Relaxed structures: ZnVF5

One point defect at a time was put into ZnVF5: F vacancy (site 2 of 3); Zn vacancy; Zn interstitial. The perfect cell has 28 atoms. Its lattice was held, and the atoms relaxed.

ZnVF5 (C2/c), spin-polarized, relaxed in r2SCAN:
{"group": "C2/c", "cell": {"a": 8.514, "b": 6.123, "c": 7.473, "beta": 116.61}, "sites": [["F", "4e", 0, 0.1211, 0.75], ["F", "8f", 0.0265, 0.3014, 0.4559], ["F", "8f", 0.2467, 0.041, 0.1379], ["V", "4a", 0, 0, 0], ["Zn", "4e", 0, 0.4687, 0.75]]}

ZnVF5 (C2/c), spin-polarized, relaxed in PBEsol:
{"group": "C2/c", "cell": {"a": 8.481, "b": 6.163, "c": 7.398, "beta": 116.21}, "sites": [["F", "4e", 0, 0.1175, 0.75], ["F", "8f", 0.0238, 0.3017, 0.459], ["F", "8f", 0.2465, 0.0384, 0.1358], ["V", "4a", 0, 0, 0], ["Zn", "4e", 0, 0.4708, 0.75]]}

A neutral F vacancy (site 2 of 3) in ZnVF5 (C2/c), 28-atom cell, spin-polarized, relaxed in r2SCAN:
27
Lattice="0 -6.1234 0 -0.9159 3.0617 -6.6807 8.5142 0 -0.0076" pbc="T T T"
V 3.332 0.002 -6.668
F 7.241 -1.076 -6.473
F 2.827 1.807 -6.314
F 0.717 -2.696 -5.753
F 4.991 0.34 -5.778
Zn 2.565 -2.732 -5.182
F 6.747 -3.722 -5.047
F 2.554 -0.709 -4.972
Zn 6.733 0.258 -4.972
F -0.006 0.287 -4.27
F 4.161 -3.073 -4.152
F 6.122 -1.219 -3.726
V 5.901 -3.059 -3.347
V 1.598 -0.259 -3.27
F 1.575 -2.289 -3.196
F 5.701 1.193 -3.027
F 7.581 -3.141 -2.466
F 3.332 -0.237 -2.343
F 5.079 -2.331 -1.66
Zn 5.105 -0.196 -1.688
F 0.818 0.792 -1.738
Zn 0.789 -3.226 -1.554
F 6.888 -0.238 -0.961
F 2.604 -3.438 -0.889
F 0.491 -1.703 -0.351
F 4.661 -4.963 -0.2
V 0.001 -6.02 -0.02

A neutral F vacancy (site 2 of 3) in ZnVF5 (C2/c), 28-atom cell, spin-polarized, relaxed in PBEsol:
27
Lattice="0 -6.1626 0 -0.9456 3.0813 -6.6409 8.4808 0 0.0349" pbc="T T T"
V -0.93 -2.993 -6.628
F 7.235 -1.083 -6.403
F 2.773 1.797 -6.323
F 4.937 0.295 -5.74
F 0.691 -2.741 -5.625
Zn 2.581 -2.751 -5.249
F 6.669 -3.708 -4.974
F 2.479 -0.704 -4.951
Zn 6.691 0.259 -4.914
F 0.001 0.312 -4.186
F 4.085 -3.042 -4.095
F 6.093 -1.192 -3.613
V 5.851 -3.071 -3.3
V 1.596 -0.218 -3.255
F 1.504 -2.148 -3.053
F 5.657 1.194 -3.06
F 7.544 -3.215 -2.413
F 3.316 -0.21 -2.384
Zn 5.128 -0.205 -1.738
F 0.856 0.685 -1.693
F 5.039 -2.365 -1.634
Zn 0.738 -3.2 -1.475
F 2.573 -3.492 -0.898
F 6.877 -0.238 -0.917
F 4.623 -5.019 -0.222
F 0.438 -1.767 -0.182
V 4.224 -3.096 0.003

A neutral Zn vacancy in ZnVF5 (C2/c), 28-atom cell, spin-polarized, relaxed in r2SCAN:
27
Lattice="0 -6.1234 0 -0.9159 3.0617 -6.6807 8.5142 0 -0.0076" pbc="T T T"
V 7.583 2.937 -6.685
F 7.141 -1.439 -6.355
F 3.1 1.986 -6.366
F 0.718 -2.906 -5.808
F 4.998 0.321 -5.812
Zn 6.828 0.144 -5.163
F 2.563 -0.601 -5.066
F 6.706 -3.662 -4.964
Zn 2.441 -2.918 -4.868
F 4.271 -2.74 -4.219
F 0.036 0.156 -4.215
F 6.169 -1.076 -3.665
F 2.128 1.622 -3.675
V 5.936 -2.943 -3.315
F 1.485 -1.935 -3.318
V 1.686 -0.125 -3.345
F 5.491 -4.747 -3.004
F 7.473 -3.086 -2.518
F 3.34 -0.321 -2.441
F 5.092 -2.284 -1.675
Zn 5.092 -0.057 -1.675
F 0.835 0.146 -1.671
F 6.844 -0.321 -0.909
F 2.712 -3.086 -0.832
F 4.694 -4.747 -0.346
V 4.249 -2.943 -0.035
F 0.185 -1.935 -0.024

A neutral Zn vacancy in ZnVF5 (C2/c), 28-atom cell, spin-polarized, relaxed in PBEsol:
27
Lattice="0 -6.1626 0 -0.9456 3.0813 -6.6409 8.4808 0 0.0349" pbc="T T T"
V 7.512 2.943 -6.598
F 7.074 -1.45 -6.358
F 3.067 1.999 -6.297
F 0.677 -2.934 -5.775
F 4.958 0.331 -5.754
Zn 6.8 0.085 -5.135
F 2.531 -0.562 -5.015
F 6.652 -3.643 -4.903
Zn 2.383 -2.996 -4.783
F 4.225 -2.751 -4.164
F 0.025 0.147 -4.177
F 6.115 -1.082 -3.621
F 2.109 1.632 -3.559
V 5.887 -2.954 -3.274
F 1.476 -1.964 -3.293
V 1.67 -0.139 -3.32
F 5.464 -4.758 -2.965
F 7.42 -3.073 -2.475
F 3.323 -0.336 -2.416
F 0.824 0.116 -1.656
F 5.064 -2.284 -1.638
Zn 5.064 -0.037 -1.638
F 6.806 -0.336 -0.861
F 2.708 -3.073 -0.802
F 4.664 -4.758 -0.312
V 4.241 -2.954 -0.003
F 0.171 -1.964 -0.019

A neutral Zn interstitial in ZnVF5 (C2/c), 28-atom cell, spin-polarized, relaxed in r2SCAN:
29
Lattice="0 -6.1234 0 -0.9159 3.0617 -6.6807 8.5142 0 -0.0076" pbc="T T T"
F -0.327 1.156 -6.668
F 7.058 -1.127 -6.618
V 3.419 -0.019 -6.59
F 2.796 1.859 -6.648
F 0.69 -2.494 -5.718
F 4.981 0.62 -5.631
Zn 2.527 -2.855 -5.36
Zn 6.788 0.229 -5.151
F 6.78 -3.659 -5.027
F 2.559 -0.787 -4.957
F -0.11 -0.064 -4.194
F 4.128 -2.888 -4.142
F 2.01 1.721 -3.962
F 6.012 -0.948 -3.66
V 6.033 -2.882 -3.376
V 1.594 -0.19 -3.348
F 5.43 -4.709 -2.775
Zn 3.502 -4.11 -2.723
F 1.626 -2.076 -2.749
F 7.72 -3.178 -2.544
F 3.375 0.013 -2.408
F 5.06 -2.371 -1.682
F 0.843 0.656 -1.698
Zn 5.198 -0.282 -1.601
Zn 0.717 -3.245 -1.398
F 2.703 -3.671 -1.013
F 6.991 -0.552 -1.025
F 4.813 -5.04 -0.115
V 0.027 -6.112 0

A neutral Zn interstitial in ZnVF5 (C2/c), 28-atom cell, spin-polarized, relaxed in PBEsol:
29
Lattice="0 -6.1626 0 -0.9456 3.0813 -6.6409 8.4808 0 0.0349" pbc="T T T"
V -0.918 -3.061 -6.64
F -0.395 1.184 -6.63
F 2.818 1.877 -6.584
F 7.03 -1.137 -6.545
V 3.368 -0.017 -6.54
F 0.647 -2.541 -5.647
F 4.91 0.566 -5.542
Zn 2.485 -2.867 -5.29
Zn 6.731 0.219 -5.078
F 6.687 -3.691 -4.971
F 2.491 -0.78 -4.937
F -0.128 0.016 -4.157
F 4.085 -2.892 -4.063
F 1.982 1.741 -3.901
F 5.997 -1.002 -3.595
V 5.99 -2.922 -3.321
V 1.56 -0.166 -3.315
F 5.422 -4.77 -2.758
F 1.549 -2.036 -2.759
Zn 3.505 -4.198 -2.688
F 7.671 -3.26 -2.527
F 3.356 -0.023 -2.386
F 0.851 0.679 -1.671
F 5.1 -2.397 -1.614
Zn 5.17 -0.299 -1.545
Zn 0.694 -3.237 -1.407
F 2.688 -3.634 -1.02
F 6.97 -0.522 -0.991
F 4.758 -5.05 -0.093
